Relaxed structures: NbTiV2Si4

Biaxial strain was applied to NbTiV2Si4 in the (010) plane. Positive strain is tensile. Indices refer to the conventional cell of the ordered crystal (Pmmm). The atoms and the rest of the lattice relaxed, so that the only stress is the imposed one.

NbTiV2Si4 (Pmmm), -2% biaxial strain in the (010) plane, relaxed in PBEsol (VASP):
{"group": "Pmmm", "cell": {"a": 3.343, "b": 4.399, "c": 7.312}, "sites": [["Nb", "1e", 0, 0.5, 0], ["Si", "2q", 0, 0, 0.2596], ["Si", "2t", 0.5, 0.5, 0.2635], ["Ti", "1b", 0.5, 0, 0], ["V", "1d", 0.5, 0, 0.5], ["V", "1g", 0, 0.5, 0.5]]}

NbTiV2Si4 (Pmmm), -1% biaxial strain in the (010) plane, relaxed in PBEsol (VASP):
{"group": "Pmmm", "cell": {"a": 3.377, "b": 4.354, "c": 7.386}, "sites": [["Nb", "1e", 0, 0.5, 0], ["Si", "2q", 0, 0, 0.2602], ["Si", "2t", 0.5, 0.5, 0.2636], ["Ti", "1b", 0.5, 0, 0], ["V", "1d", 0.5, 0, 0.5], ["V", "1g", 0, 0.5, 0.5]]}

NbTiV2Si4 (Pmmm), +1% biaxial strain in the (010) plane, relaxed in PBEsol (VASP):
{"group": "Pmmm", "cell": {"a": 3.446, "b": 4.251, "c": 7.536}, "sites": [["Nb", "1e", 0, 0.5, 0], ["Si", "2q", 0, 0, 0.2615], ["Si", "2t", 0.5, 0.5, 0.264], ["Ti", "1b", 0.5, 0, 0], ["V", "1d", 0.5, 0, 0.5], ["V", "1g", 0, 0.5, 0.5]]}

NbTiV2Si4 (Pmmm), +2% biaxial strain in the (010) plane, relaxed in PBEsol (VASP):
{"group": "Pmmm", "cell": {"a": 3.48, "b": 4.195, "c": 7.61}, "sites": [["Nb", "1e", 0, 0.5, 0], ["Si", "2q", 0, 0, 0.2621], ["Si", "2t", 0.5, 0.5, 0.2641], ["Ti", "1b", 0.5, 0, 0], ["V", "1d", 0.5, 0, 0.5], ["V", "1g", 0, 0.5, 0.5]]}

NbTiV2Si4 (Pmmm), +2% biaxial strain in the (010) plane, other dimensions held, relaxed in PBEsol (VASP):
{"group": "Pmmm", "cell": {"a": 3.48, "b": 4.302, "c": 7.61}, "sites": [["Nb", "1e", 0, 0.5, 0], ["Si", "2q", 0, 0, 0.2616], ["Si", "2t", 0.5, 0.5, 0.2639], ["Ti", "1b", 0.5, 0, 0], ["V", "1d", 0.5, 0, 0.5], ["V", "1g", 0, 0.5, 0.5]]}
